Crystal record: Zr4Ir4Fe3Co (P2/m)

This crystal was modelled from ZrIrCo (Imma) by replacing 75% of the Co by Fe in an ordered pattern.

r2SCAN: meta-GGA DFT (VASP), gave the structure
PBEsol: plane-wave DFT (GPAW), relaxed for itself
MACE-MPA-0: machine-learned potential, relaxed for itself

Computing times, on virtual CPUs of a shared Intel Xeon server
Method | k-points | One run
r2SCAN (VASP) | 7×6×5 | not given
PBEsol (GPAW) | 7×6×5 | 12 min on 8 CPUs
MACE-MPA-0 | n/a | under 1 s on 1 CPU
PBEsol+DMFT (w2dynamics) | 8×6×6 | not given
One run is the wall time to compute the 12-atom cell from scratch, at fixed geometry with those k-points, plus any analysis of its bands, orbitals and charges, which differs between methods. DMFT's k-points and times are for primitive cells, which can have fewer atoms, and one run covers its bands and all the iterations of its loop.

r2SCAN tends to overstate a metal's moments. Bulk Zr4Ir4Fe3Co was computed with parallel spins. At its relaxed geometry under PBEsol, one antiparallel start ends within 15 meV per magnetic atom, so the true order is left open. That test may not hold for r2SCAN, which finds much larger moments.

Formation energy (eV/atom): r2SCAN gives −0.635, PBEsol gives −0.591, MACE-MPA-0 gives −0.582
Spin moment per atom (μB): r2SCAN gives 0.77, PBEsol gives 0.47
Volume per atom (Å³): r2SCAN gives 15.82, PBEsol gives 15.12, MACE-MPA-0 gives 15.84
Bulk modulus (GPa): MACE-MPA-0 gives 188

It has no band gap in r2SCAN. Dynamical mean-field theory (PBEsol+DMFT in w2dynamics; U = 7.3 eV and J = 0.88 eV on Co d; U = 6.6 eV and J = 0.82 eV on Fe d) describes the paramagnet at 600 K. Such results depend on U and J. The paramagnet is a metal whose quasiparticles are damped, so its mass enhancement is rough. It has a mass enhancement of 2.8 and unscreened d moments of up to 1.6 μB.

At 0 K, MACE-MPA-0 finds no imaginary vibration in a supercell of 48 atoms. Its r2SCAN energy of mixing from ZrIrCo and ZrIrFe in the Imma structure is −20 meV/atom.

{"space_group": "P2/m (No. 10)", "abc_angstrom": [4.904, 5.418, 7.147], "angles": [90, 90.64, 90], "sites": [["Fe", "1d", 0.5, 0, 0], ["Co", "1f", 0, 0.5, 0.5], ["Fe", "1h", 0.5, 0.5, 0.5], ["Fe", "1a", 0, 0, 0], ["Zr", "2n", 0.7536, 0.5, 0.1322], ["Zr", "2m", 0.2495, 0, 0.6283], ["Ir", "4o", 0.2516, 0.2502, 0.2499]]}